Relaxed structures: ScPtPdZn

In ScPtPdZn, every Pd atom was replaced by Ni, Cu or Rh. Each began in the structure of ScPtPdZn, and the atoms and the lattice relaxed within its symmetry.

ScPtPdZn (I-4m2), relaxed in SCAN+rVV10 (VASP):
{"group": "I-4m2", "cell": {"a": 4.079, "c": 7.315}, "sites": [["Pd", "2d", 0, 0.5, 0.75], ["Pt", "2c", 0, 0.5, 0.25], ["Sc", "2a", 0, 0, 0], ["Zn", "2b", 0, 0, 0.5]]}

ScPtPdZn (I-4m2), relaxed in HSE06 (our DFT code):
{"group": "I-4m2", "cell": {"a": 4.129, "c": 7.382}, "sites": [["Pd", "2d", 0, 0.5, 0.75], ["Pt", "2c", 0, 0.5, 0.25], ["Sc", "2a", 0, 0, 0], ["Zn", "2b", 0, 0, 0.5]]}

ScPtNiZn (I-4m2), relaxed in PBEsol (our DFT code):
{"group": "I-4m2", "cell": {"a": 3.977, "c": 7.245}, "sites": [["Ni", "2d", 0, 0.5, 0.75], ["Pt", "2c", 0, 0.5, 0.25], ["Sc", "2a", 0, 0, 0], ["Zn", "2b", 0, 0, 0.5]]}

ScPtNiZn (I-4m2), relaxed in SCAN+rVV10 (VASP):
{"group": "I-4m2", "cell": {"a": 3.978, "c": 7.202}, "sites": [["Ni", "2d", 0, 0.5, 0.75], ["Pt", "2c", 0, 0.5, 0.25], ["Sc", "2a", 0, 0, 0], ["Zn", "2b", 0, 0, 0.5]]}

ScPtNiZn (I-4m2), relaxed in HSE06 (our DFT code):
{"group": "I-4m2", "cell": {"a": 4.031, "c": 7.253}, "sites": [["Ni", "2d", 0, 0.5, 0.75], ["Pt", "2c", 0, 0.5, 0.25], ["Sc", "2a", 0, 0, 0], ["Zn", "2b", 0, 0, 0.5]]}

ScPtCuZn (F-43m), unstable to distortion according to a learned potential, relaxed in SCAN+rVV10 (VASP):
{"group": "F-43m", "cell": {"a": 6.2}, "sites": [["Cu", "4d", 0.25, 0.25, 0.75], ["Pt", "4c", 0.25, 0.25, 0.25], ["Sc", "4a", 0, 0, 0], ["Zn", "4b", 0, 0, 0.5]]}

ScPtRhZn (I-4m2), relaxed in r2SCAN (our DFT code):
{"group": "I-4m2", "cell": {"a": 4.419, "c": 6.219}, "sites": [["Pt", "2c", 0, 0.5, 0.25], ["Rh", "2d", 0, 0.5, 0.75], ["Sc", "2a", 0, 0, 0], ["Zn", "2b", 0, 0, 0.5]]}

ScPtRhZn (I-4m2), relaxed in PBEsol (our DFT code):
{"group": "I-4m2", "cell": {"a": 4.39, "c": 6.188}, "sites": [["Pt", "2c", 0, 0.5, 0.25], ["Rh", "2d", 0, 0.5, 0.75], ["Sc", "2a", 0, 0, 0], ["Zn", "2b", 0, 0, 0.5]]}

ScPtRhZn (I-4m2), relaxed in SCAN+rVV10 (VASP):
{"group": "I-4m2", "cell": {"a": 4.379, "c": 6.195}, "sites": [["Pt", "2c", 0, 0.5, 0.25], ["Rh", "2d", 0, 0.5, 0.75], ["Sc", "2a", 0, 0, 0], ["Zn", "2b", 0, 0, 0.5]]}

ScPtRhZn (I-4m2), relaxed in HSE06 (our DFT code):
{"group": "I-4m2", "cell": {"a": 4.416, "c": 6.242}, "sites": [["Pt", "2c", 0, 0.5, 0.25], ["Rh", "2d", 0, 0.5, 0.75], ["Sc", "2a", 0, 0, 0], ["Zn", "2b", 0, 0, 0.5]]}

ScPtCuZn (I-4m2), held on the lattice of ScPtPdZn, relaxed in r2SCAN (our DFT code):
{"group": "I-4m2", "cell": {"a": 4.125, "c": 7.343}, "sites": [["Cu", "2d", 0, 0.5, 0.75], ["Pt", "2c", 0, 0.5, 0.25], ["Sc", "2a", 0, 0, 0], ["Zn", "2b", 0, 0, 0.5]]}

ScPtCuZn (I-4m2), held on the lattice of ScPtPdZn, relaxed in PBEsol (our DFT code):
{"group": "I-4m2", "cell": {"a": 4.081, "c": 7.346}, "sites": [["Cu", "2d", 0, 0.5, 0.75], ["Pt", "2c", 0, 0.5, 0.25], ["Sc", "2a", 0, 0, 0], ["Zn", "2b", 0, 0, 0.5]]}

ScPtCuZn (I-4m2), held on the lattice of ScPtPdZn, relaxed in SCAN+rVV10 (VASP):
{"group": "I-4m2", "cell": {"a": 4.079, "c": 7.315}, "sites": [["Cu", "2d", 0, 0.5, 0.75], ["Pt", "2c", 0, 0.5, 0.25], ["Sc", "2a", 0, 0, 0], ["Zn", "2b", 0, 0, 0.5]]}

ScPtCuZn (I-4m2), held on the lattice of ScPtPdZn, relaxed in HSE06 (our DFT code):
{"group": "I-4m2", "cell": {"a": 4.129, "c": 7.382}, "sites": [["Cu", "2d", 0, 0.5, 0.75], ["Pt", "2c", 0, 0.5, 0.25], ["Sc", "2a", 0, 0, 0], ["Zn", "2b", 0, 0, 0.5]]}
